Relaxed structures: Zr2N2O

In Zr2N2O, every N atom was replaced by P or As. Each began in the structure of Zr2N2O, and the atoms and the lattice relaxed within its symmetry.

Zr2N2O (C2/m), relaxed in AM05 (SIESTA):
{"group": "C2/m", "cell": {"a": 10.506, "b": 4.271, "c": 6.807, "beta": 115.51}, "sites": [["N", "4i", 0.0283, 0.5, 0.2259], ["N", "4i", 0.1581, 0, 0.0482], ["O", "4i", 0.1381, 0, 0.6172], ["Zr", "4i", 0.0222, 0, 0.2799], ["Zr", "4i", 0.1731, 0.5, 0.0914]]}

Zr2P2O (C2/m), relaxed in PBEsol (our DFT code):
{"group": "C2/m", "cell": {"a": 11.385, "b": 5.195, "c": 6.913, "beta": 117.73}, "sites": [["O", "4i", 0.1302, 0, 0.6218], ["P", "4i", 0.0242, 0.5, 0.2887], ["P", "4i", 0.1896, 0, 0.1249], ["Zr", "4i", 0.0248, 0, 0.2889], ["Zr", "4i", 0.1822, 0.5, 0.1111]]}

Zr2P2O (C2/m), relaxed in AM05 (SIESTA):
{"group": "C2/m", "cell": {"a": 11.385, "b": 5.198, "c": 6.896, "beta": 117.6}, "sites": [["O", "4i", 0.1306, 0, 0.6211], ["P", "4i", 0.0231, 0.5, 0.2899], ["P", "4i", 0.1905, 0, 0.1265], ["Zr", "4i", 0.0235, 0, 0.2863], ["Zr", "4i", 0.1815, 0.5, 0.1112]]}

Zr2As2O (C2/m), relaxed in PBEsol (our DFT code):
{"group": "C2/m", "cell": {"a": 11.626, "b": 5.353, "c": 6.987, "beta": 118.65}, "sites": [["As", "4i", 0.0274, 0.5, 0.3021], ["As", "4i", 0.1965, 0, 0.1395], ["O", "4i", 0.1288, 0, 0.6227], ["Zr", "4i", 0.0225, 0, 0.289], ["Zr", "4i", 0.1842, 0.5, 0.1138]]}

Zr2As2O (C2/m), relaxed in AM05 (SIESTA):
{"group": "C2/m", "cell": {"a": 11.666, "b": 5.365, "c": 6.998, "beta": 118.73}, "sites": [["As", "4i", 0.0277, 0.5, 0.3025], ["As", "4i", 0.1969, 0, 0.1406], ["O", "4i", 0.1287, 0, 0.6228], ["Zr", "4i", 0.0218, 0, 0.2876], ["Zr", "4i", 0.1838, 0.5, 0.1135]]}
